Relaxed structures: Ni2GaO4

In Ni2GaO4, one Ga atom in 4 was replaced by Al or Zn. All runs used one cell of 28 atoms, in which the atoms and the lattice relaxed.

Al substituting for Ga in Ni2GaO4 (I41/amd), 1 in 4, spin-polarized, relaxed in r2SCAN:
{"group": "P-4m2", "cell": {"a": 5.778, "c": 8.156}, "sites": [["Al", "1a", 0, 0, 0], ["Ga", "1c", 0.5, 0.5, 0.5], ["Ga", "2g", 0, 0.5, 0.7508], ["Ni", "4j", 0, 0.2489, 0.3733], ["Ni", "4k", 0.2481, 0.5, 0.1237], ["O", "4j", 0, 0.2367, 0.6181], ["O", "4j", 0, 0.2558, 0.1262], ["O", "4k", 0.2363, 0.5, 0.3658], ["O", "4k", 0.2644, 0.5, 0.8825]]}

Al substituting for Ga in Ni2GaO4 (I41/amd), 1 in 4, spin-polarized, relaxed in PBEsol:
{"group": "P-4m2", "cell": {"a": 5.757, "c": 8.141}, "sites": [["Al", "1a", 0, 0, 0], ["Ga", "1c", 0.5, 0.5, 0.5], ["Ga", "2g", 0, 0.5, 0.7506], ["Ni", "4j", 0, 0.2491, 0.3733], ["Ni", "4k", 0.2482, 0.5, 0.1238], ["O", "4j", 0, 0.2343, 0.6167], ["O", "4j", 0, 0.2577, 0.1273], ["O", "4k", 0.2336, 0.5, 0.365], ["O", "4k", 0.2667, 0.5, 0.8832]]}

Zn substituting for Ga in Ni2GaO4 (I41/amd), 1 in 4, spin-polarized, relaxed in r2SCAN:
{"group": "P-4m2", "cell": {"a": 5.784, "c": 8.21}, "sites": [["Ga", "1c", 0.5, 0.5, 0.5], ["Ga", "2g", 0, 0.5, 0.7496], ["Ni", "4j", 0, 0.2517, 0.3763], ["Ni", "4k", 0.2497, 0.5, 0.1271], ["O", "4j", 0, 0.2362, 0.6161], ["O", "4j", 0, 0.2746, 0.1417], ["O", "4k", 0.2362, 0.5, 0.3716], ["O", "4k", 0.2654, 0.5, 0.8812], ["Zn", "1a", 0, 0, 0]]}

Zn substituting for Ga in Ni2GaO4 (I41/amd), 1 in 4, spin-polarized, relaxed in PBEsol:
{"group": "P-4m2", "cell": {"a": 5.765, "c": 8.187}, "sites": [["Ga", "1c", 0.5, 0.5, 0.5], ["Ga", "2g", 0, 0.5, 0.7505], ["Ni", "4j", 0, 0.2511, 0.3757], ["Ni", "4k", 0.249, 0.5, 0.1266], ["O", "4j", 0, 0.234, 0.6159], ["O", "4j", 0, 0.2761, 0.1413], ["O", "4k", 0.2342, 0.5, 0.3697], ["O", "4k", 0.2679, 0.5, 0.8832], ["Zn", "1a", 0, 0, 0]]}
